Hexagonal Pt3Pd from first principles

The starting structure is a calculated one from the Alexandria database (agm002179789).

Our DFT code relaxed the cell in r2SCAN, with our DFT code's soft PAW datasets, plane waves to 500 eV, Gaussian smearing of 0.1 eV. That geometry also served for the hybrid HSE06 (our DFT code). A copy was also relaxed with PBEsol (our DFT code).

Computing times, on virtual CPUs of a shared AMD EPYC server
Method | k-points | One run
r2SCAN (our DFT code) | 7×7×7 | 28 s on 1 CPU
r2SCAN (VASP) | 7×7×7 | not given
PBEsol (our DFT code) | 7×7×7 | 20 s on 1 CPU
TASK (VASP) | 7×7×7 | not given
r2SCAN+D3(BJ)-ATM (our DFT code) | 7×7×7 | 20 s on 1 CPU
HSE06 (our DFT code) | 7×7×7 | 37 s on 8 CPUs
One run is the wall time to compute the 8-atom cell from scratch, at fixed geometry with those k-points, plus any analysis of its bands, orbitals and charges, which differs between methods.

HSE06 tends to make a metal's bands too wide and its moments too large, so a GGA is often nearer to measurement. The density of states is a broadened average over interpolated bands, and can be 20% or more from the value at the Fermi level itself.

The crystal is hexagonal (P63/mmc). Its primitive cell in JSON:
{"lattice_angstrom": [[5.4775, 0.0, 0.0], [-2.7388, 4.7437, 0.0], [0.0, 0.0, 4.6974]], "species": ["Pd", "Pd", "Pt", "Pt", "Pt", "Pt", "Pt", "Pt"], "fractional": [[0.3333, 0.6667, 0.25], [0.6667, 0.3333, 0.75], [0.8338, 0.6675, 0.25], [0.1662, 0.3325, 0.75], [0.1662, 0.8338, 0.75], [0.8338, 0.1662, 0.25], [0.3325, 0.1662, 0.25], [0.6675, 0.8338, 0.75]]}

At 0 K, PBEsol finds no imaginary vibration at the zone centre. In r2SCAN it is unstable against its elements.

Property | Method and value
Formation energy (eV/atom) | r2SCAN gives 0.032, PBEsol gives 0.033
Volume per atom (Å³) | r2SCAN gives 15.26, PBEsol gives 14.96
Bulk modulus (GPa) | PBEsol gives 264
Density of states at E_F (states/eV per atom) | r2SCAN gives 1.75, HSE06 gives 1.19, PBEsol gives 1.87
Shear modulus (GPa) | PBEsol gives 62
Debye temperature from elasticity (K) | PBEsol gives 245

It has no band gap in r2SCAN, and the states at the Fermi level are mainly Pt d and Pd d. It has none in HSE06 either. The machine-learned potential MACE-MPA-0 disagrees on the shear modulus, giving 37 GPa.